Relaxed structures: HfSnSe2Te2

Films of HfSnSe2Te2 were cut with (010) or (100) faces. Each has the bulk's composition, and bare surfaces. Indices refer to the conventional cell of the ordered crystal (C2/m). The in-plane lattice was held at the bulk's, and all atoms relaxed.

HfSnSe2Te2 (C2/m), relaxed in PBEsol (VASP):
{"group": "C2/m", "cell": {"a": 14.286, "b": 3.805, "c": 7.114, "beta": 119.79}, "sites": [["Hf", "2d", 0, 0.5, 0.5], ["Se", "4i", 0.1181, 0, 0.4589], ["Sn", "2a", 0, 0, 0], ["Te", "4i", 0.1502, 0.5, 0.967]]}

The (010) surface of HfSnSe2Te2 (C2/m), 7.7 Å film, relaxed in PBEsol (VASP):
24
Lattice="12.3986 -0.0051 0 -0.0046 7.1138 0 0 0 18.7761" pbc="T T F"
Se 7.082 1.447 5.448
Se 5.312 5.661 5.448
Sn 6.197 3.554 6.547
Te 1.454 1.57 6.58
Te 10.94 5.539 6.58
Hf 6.199 -0.003 7.397
Hf -0.002 3.557 7.835
Te 4.251 2.199 8.048
Te 8.143 4.91 8.048
Sn 0 0 8.653
Se 7.735 1.126 9.359
Se 10.86 2.423 9.417
Se 1.533 4.685 9.417
Se 4.659 5.983 9.359
Sn 6.197 3.554 10.123
Te 1.946 1.356 10.728
Te 10.448 5.753 10.728
Hf 6.199 -0.003 10.941
Hf -0.002 3.557 11.379
Sn 0 0 12.229
Te 4.743 1.984 12.197
Te 7.651 5.124 12.197
Se 11.513 2.102 13.329
Se 0.881 5.007 13.329

The (100) surface of HfSnSe2Te2 (C2/m), 12.5 Å film, relaxed in PBEsol (VASP):
12
Lattice="7.1138 0 0 0 3.8053 0 0 0 22.9623" pbc="T T F"
Te 2.313 0 6.476
Se 6.077 1.903 6.871
Sn 3.627 1.903 8.253
Hf 0.096 0 8.363
Se 1.235 1.903 9.811
Te 4.876 0 10.136
Te 5.79 1.903 12.826
Se 2.318 0 13.152
Hf 3.457 1.903 14.599
Sn 7.039 0 14.71
Se 4.589 0 16.092
Te 1.239 1.903 16.486
